Relaxed structures: W2AlC

Biaxial strain was applied to W2AlC in the (10-10) plane. Positive strain is tensile. The atoms and the rest of the lattice relaxed, so that the only stress is the imposed one.

W2AlC (P63/mmc), relaxed in AM05 (VASP):
{"group": "P6_3/mmc", "cell": {"a": 2.967, "c": 13.61}, "sites": [["Al", "2c", "1/3", "2/3", 0.25], ["C", "2a", 0, 0, 0], ["W", "4f", "1/3", "2/3", 0.5905]]}

W2AlC (P63/mmc), relaxed in mBEEF (VASP):
{"group": "P6_3/mmc", "cell": {"a": 2.967, "c": 13.552}, "sites": [["Al", "2c", "1/3", "2/3", 0.25], ["C", "2a", 0, 0, 0], ["W", "4f", "1/3", "2/3", 0.5905]]}

W2AlC (P63/mmc), relaxed in r2SCAN+D3(BJ) (our DFT code):
{"group": "P6_3/mmc", "cell": {"a": 2.926, "c": 13.933}, "sites": [["Al", "2c", "1/3", "2/3", 0.25], ["C", "2a", 0, 0, 0], ["W", "4f", "1/3", "2/3", 0.5934]]}

W2AlC (P63/mmc), relaxed in HSE12s (our DFT code):
{"group": "P6_3/mmc", "cell": {"a": 2.986, "c": 13.524}, "sites": [["Al", "2c", "1/3", "2/3", 0.25], ["C", "2a", 0, 0, 0], ["W", "4f", "1/3", "2/3", 0.5891]]}

W2AlC (P63/mmc), -0.75% biaxial strain in the (10-10) plane, relaxed in r2SCAN (our DFT code):
{"group": "Cmcm", "cell": {"a": 2.96, "b": 5.201, "c": 13.569}, "sites": [["Al", "4c", 0, 0.336, 0.75], ["C", "4a", 0, 0, 0], ["W", "8f", 0, 0.3322, 0.0911]]}

W2AlC (P63/mmc), -0.75% biaxial strain in the (10-10) plane, relaxed in PBEsol (our DFT code):
{"group": "Cmcm", "cell": {"a": 2.956, "b": 5.193, "c": 13.498}, "sites": [["Al", "4c", 0, 0.3359, 0.75], ["C", "4a", 0, 0, 0], ["W", "8f", 0, 0.3323, 0.0907]]}

W2AlC (P63/mmc), -0.75% biaxial strain in the (10-10) plane, relaxed in mBEEF (VASP):
{"group": "Cmcm", "cell": {"a": 2.945, "b": 5.173, "c": 13.447}, "sites": [["Al", "4c", 0, 0.3358, 0.75], ["C", "4a", 0, 0, 0], ["W", "8f", 0, 0.3324, 0.0908]]}

W2AlC (P63/mmc), -0.75% biaxial strain in the (10-10) plane, relaxed in r2SCAN+D3(BJ) (our DFT code):
{"group": "Cmcm", "cell": {"a": 2.904, "b": 5.111, "c": 13.832}, "sites": [["Al", "4c", 0, 0.3374, 0.75], ["C", "4a", 0, 0, 0], ["W", "8f", 0, 0.3305, 0.0934]]}

W2AlC (P63/mmc), -0.75% biaxial strain in the (10-10) plane, relaxed in HSE12s (our DFT code):
{"group": "Cmcm", "cell": {"a": 2.963, "b": 5.204, "c": 13.423}, "sites": [["Al", "4c", 0, 0.3352, 0.75], ["C", "4a", 0, 0, 0], ["W", "8f", 0, 0.3329, 0.0895]]}

W2AlC (P63/mmc), -0.75% biaxial strain in the (10-10) plane, relaxed in HSE06 (our DFT code):
{"group": "Cmcm", "cell": {"a": 2.969, "b": 5.214, "c": 13.431}, "sites": [["Al", "4c", 0, 0.3353, 0.75], ["C", "4a", 0, 0, 0], ["W", "8f", 0, 0.3328, 0.0898]]}

W2AlC (P63/mmc), -0.75% biaxial strain in the (10-10) plane, relaxed in optB88-vdW (CP2K):
{"group": "Cmcm", "cell": {"a": 2.976, "b": 5.232, "c": 13.598}, "sites": [["Al", "4c", 0, 0.3357, 0.75], ["C", "4a", 0, 0, 0], ["W", "8f", 0, 0.332, 0.0912]]}

W2AlC (P63/mmc), -1.5% biaxial strain in the (10-10) plane, relaxed in r2SCAN (our DFT code):
{"group": "Cmcm", "cell": {"a": 2.938, "b": 5.236, "c": 13.466}, "sites": [["Al", "4c", 0, 0.3389, 0.75], ["C", "4a", 0, 0, 0], ["W", "8f", 0, 0.3309, 0.0914]]}

W2AlC (P63/mmc), -1.5% biaxial strain in the (10-10) plane, relaxed in PBEsol (our DFT code):
{"group": "Cmcm", "cell": {"a": 2.934, "b": 5.229, "c": 13.396}, "sites": [["Al", "4c", 0, 0.3386, 0.75], ["C", "4a", 0, 0, 0], ["W", "8f", 0, 0.3312, 0.091]]}

W2AlC (P63/mmc), -1.5% biaxial strain in the (10-10) plane, relaxed in mBEEF (VASP):
{"group": "Cmcm", "cell": {"a": 2.923, "b": 5.208, "c": 13.346}, "sites": [["Al", "4c", 0, 0.3385, 0.75], ["C", "4a", 0, 0, 0], ["W", "8f", 0, 0.3314, 0.0911]]}

W2AlC (P63/mmc), -1.5% biaxial strain in the (10-10) plane, relaxed in r2SCAN+D3(BJ) (our DFT code):
{"group": "Cmcm", "cell": {"a": 2.882, "b": 5.163, "c": 13.728}, "sites": [["Al", "4c", 0, 0.3419, 0.75], ["C", "4a", 0, 0, 0], ["W", "8f", 0, 0.3274, 0.0932]]}

W2AlC (P63/mmc), -1.5% biaxial strain in the (10-10) plane, relaxed in HSE12s (our DFT code):
{"group": "Cmcm", "cell": {"a": 2.941, "b": 5.237, "c": 13.321}, "sites": [["Al", "4c", 0, 0.3374, 0.75], ["C", "4a", 0, 0, 0], ["W", "8f", 0, 0.3323, 0.0898]]}

W2AlC (P63/mmc), -1.5% biaxial strain in the (10-10) plane, relaxed in HSE06 (our DFT code):
{"group": "Cmcm", "cell": {"a": 2.947, "b": 5.247, "c": 13.329}, "sites": [["Al", "4c", 0, 0.3376, 0.75], ["C", "4a", 0, 0, 0], ["W", "8f", 0, 0.332, 0.0901]]}

W2AlC (P63/mmc), -1.5% biaxial strain in the (10-10) plane, relaxed in optB88-vdW (CP2K):
{"group": "Cmcm", "cell": {"a": 2.953, "b": 5.271, "c": 13.495}, "sites": [["Al", "4c", 0, 0.3383, 0.75], ["C", "4a", 0, 0, 0], ["W", "8f", 0, 0.3307, 0.0914]]}

W2AlC (P63/mmc), -2.25% biaxial strain in the (10-10) plane, relaxed in r2SCAN (our DFT code):
{"group": "Cmcm", "cell": {"a": 2.915, "b": 5.272, "c": 13.364}, "sites": [["Al", "4c", 0, 0.3421, 0.75], ["C", "4a", 0, 0, 0], ["W", "8f", 0, 0.3293, 0.0918]]}

W2AlC (P63/mmc), -2.25% biaxial strain in the (10-10) plane, relaxed in PBEsol (our DFT code):
{"group": "Cmcm", "cell": {"a": 2.911, "b": 5.266, "c": 13.294}, "sites": [["Al", "4c", 0, 0.3417, 0.75], ["C", "4a", 0, 0, 0], ["W", "8f", 0, 0.3298, 0.0913]]}

W2AlC (P63/mmc), -2.25% biaxial strain in the (10-10) plane, relaxed in AM05 (VASP):
{"group": "Cmcm", "cell": {"a": 2.901, "b": 5.247, "c": 13.302}, "sites": [["Al", "4c", 0, 0.3425, 0.75], ["C", "4a", 0, 0, 0], ["W", "8f", 0, 0.3292, 0.0914]]}

W2AlC (P63/mmc), -2.25% biaxial strain in the (10-10) plane, relaxed in mBEEF (VASP):
{"group": "Cmcm", "cell": {"a": 2.901, "b": 5.245, "c": 13.244}, "sites": [["Al", "4c", 0, 0.3414, 0.75], ["C", "4a", 0, 0, 0], ["W", "8f", 0, 0.3301, 0.0914]]}

W2AlC (P63/mmc), -2.25% biaxial strain in the (10-10) plane, relaxed in r2SCAN+D3(BJ) (our DFT code):
{"group": "Cmcm", "cell": {"a": 2.86, "b": 5.21, "c": 13.623}, "sites": [["Al", "4c", 0, 0.3463, 0.75], ["C", "4a", 0, 0, 0], ["W", "8f", 0, 0.3246, 0.0932]]}

W2AlC (P63/mmc), -2.25% biaxial strain in the (10-10) plane, relaxed in HSE12s (our DFT code):
{"group": "Cmcm", "cell": {"a": 2.919, "b": 5.271, "c": 13.22}, "sites": [["Al", "4c", 0, 0.3399, 0.75], ["C", "4a", 0, 0, 0], ["W", "8f", 0, 0.3315, 0.0901]]}

W2AlC (P63/mmc), -2.25% biaxial strain in the (10-10) plane, relaxed in HSE06 (our DFT code):
{"group": "Cmcm", "cell": {"a": 2.924, "b": 5.28, "c": 13.228}, "sites": [["Al", "4c", 0, 0.3401, 0.75], ["C", "4a", 0, 0, 0], ["W", "8f", 0, 0.3312, 0.0904]]}

W2AlC (P63/mmc), -2.25% biaxial strain in the (10-10) plane, relaxed in optB88-vdW (CP2K):
{"group": "Cmcm", "cell": {"a": 2.931, "b": 5.31, "c": 13.393}, "sites": [["Al", "4c", 0, 0.3411, 0.75], ["C", "4a", 0, 0, 0], ["W", "8f", 0, 0.3292, 0.0918]]}

W2AlC (P63/mmc), -2.25% biaxial strain in the (10-10) plane, other dimensions held, relaxed in r2SCAN (our DFT code):
{"group": "Cmcm", "cell": {"a": 2.915, "b": 5.166, "c": 13.364}, "sites": [["Al", "4c", 0, 0.3391, 0.75], ["C", "4a", 0, 0, 0], ["W", "8f", 0, 0.3302, 0.0927]]}

W2AlC (P63/mmc), -2.25% biaxial strain in the (10-10) plane, other dimensions held, relaxed in PBEsol (our DFT code):
{"group": "Cmcm", "cell": {"a": 2.911, "b": 5.158, "c": 13.294}, "sites": [["Al", "4c", 0, 0.3386, 0.75], ["C", "4a", 0, 0, 0], ["W", "8f", 0, 0.3308, 0.0922]]}

W2AlC (P63/mmc), -2.25% biaxial strain in the (10-10) plane, other dimensions held, relaxed in mBEEF (VASP):
{"group": "Cmcm", "cell": {"a": 2.901, "b": 5.14, "c": 13.244}, "sites": [["Al", "4c", 0, 0.3385, 0.75], ["C", "4a", 0, 0, 0], ["W", "8f", 0, 0.331, 0.0923]]}

W2AlC (P63/mmc), -2.25% biaxial strain in the (10-10) plane, other dimensions held, relaxed in r2SCAN+D3(BJ) (our DFT code):
{"group": "Cmcm", "cell": {"a": 2.86, "b": 5.067, "c": 13.623}, "sites": [["Al", "4c", 0, 0.3394, 0.75], ["C", "4a", 0, 0, 0], ["W", "8f", 0, 0.33, 0.0947]]}

W2AlC (P63/mmc), -2.25% biaxial strain in the (10-10) plane, other dimensions held, relaxed in HSE12s (our DFT code):
{"group": "Cmcm", "cell": {"a": 2.919, "b": 5.172, "c": 13.22}, "sites": [["Al", "4c", 0, 0.3375, 0.75], ["C", "4a", 0, 0, 0], ["W", "8f", 0, 0.3321, 0.0909]]}

W2AlC (P63/mmc), -2.25% biaxial strain in the (10-10) plane, other dimensions held, relaxed in HSE06 (our DFT code):
{"group": "Cmcm", "cell": {"a": 2.924, "b": 5.182, "c": 13.228}, "sites": [["Al", "4c", 0, 0.3376, 0.75], ["C", "4a", 0, 0, 0], ["W", "8f", 0, 0.3319, 0.0912]]}

W2AlC (P63/mmc), -2.25% biaxial strain in the (10-10) plane, other dimensions held, relaxed in optB88-vdW (CP2K):
{"group": "Cmcm", "cell": {"a": 2.931, "b": 5.194, "c": 13.393}, "sites": [["Al", "4c", 0, 0.3384, 0.75], ["C", "4a", 0, 0, 0], ["W", "8f", 0, 0.3302, 0.0928]]}
